Computed properties of IrRuPt8Ni2Si8 (Pm)

IrRuPt8Ni2Si8 was built from RuPt4NiGe4 (Amm2; itself made from Pt3Ge2 by substitution) by replacing Ge by Si, then replacing 50% of the Ru by Ir in an ordered pattern.

How was it computed?
Structure relaxed by r2SCAN in our DFT code. Also run on that structure: the hybrid HSE06 (our DFT code) and the hybrid HISS+SOC (our DFT code).

Computing times, on virtual CPUs of a shared AMD EPYC server
Method | k-points | One run
r2SCAN (our DFT code) | 5×5×4 | 2.5 min on 2 CPUs
r2SCAN (VASP) | 5×5×4 | not given
r2SCAN+rVV10 (our DFT code) | 5×5×4 | 3 min on 6 CPUs
HSE06 (our DFT code) | 5×5×4 | 3.1 min on 8 CPUs
HISS+SOC (our DFT code) | 5×5×4 | 11 min on 16 CPUs
One run is the wall time to compute the 20-atom cell from scratch, at fixed geometry with those k-points, plus any analysis of its bands, orbitals and charges, which differs between methods.

The properties listed below are for a state with no moment on Ni. HSE06 tends to make a metal's bands too wide and its moments too large, so a GGA is often nearer to measurement. HISS+SOC tends to make a metal's bands too wide and its moments too large, so a GGA is often nearer to measurement. HISS is a doubly range-separated hybrid on PBE, with exact exchange only at middle range. The density of states is a broadened average over interpolated bands, and can be 20% or more from the value at the Fermi level itself.

What does the calculation predict?
Property | Method and value
Formation energy (eV/atom) | r2SCAN gives −0.589
Volume per atom (Å³) | r2SCAN gives 14.29
Density of states within 0.4 eV of E_F (states/eV per atom) | r2SCAN gives 0.40, HSE06 gives 0.32, HISS+SOC gives 0.30

It has no band gap in r2SCAN. It has none in HSE06 or HISS+SOC either.

What is known of its stability?
At 0 K, PBEsol in our DFT code finds no imaginary vibration at the zone centre.

Where are the atoms?
The crystal is monoclinic (Pm). Its primitive cell in POSCAR format:
IrRuPt8Ni2Si8
1.0
0 0.0009 -6.361
0 -6.0888 1.5911
-7.3804 0 0
Ni Si Ir Ru Pt
2 8 1 1 8
Direct
0.9822 0.926 0
0.4808 0.9275 0
0.7494 0.9981 0.2442
0.2498 0.9987 0.2455
0.7494 0.9981 0.7558
0.2498 0.9987 0.7545
0.8828 0.5294 0
0.3816 0.5283 0
0.618 0.4731 0.5
0.1173 0.4689 0.5
0.52 0.0773 0.5
0.0189 0.077 0.5
0.5796 0.3138 0.1863
0.0769 0.3119 0.1864
0.9223 0.6881 0.3043
0.4212 0.6857 0.3023
0.9223 0.6881 0.6957
0.4212 0.6857 0.6977
0.5796 0.3138 0.8137
0.0769 0.3119 0.8136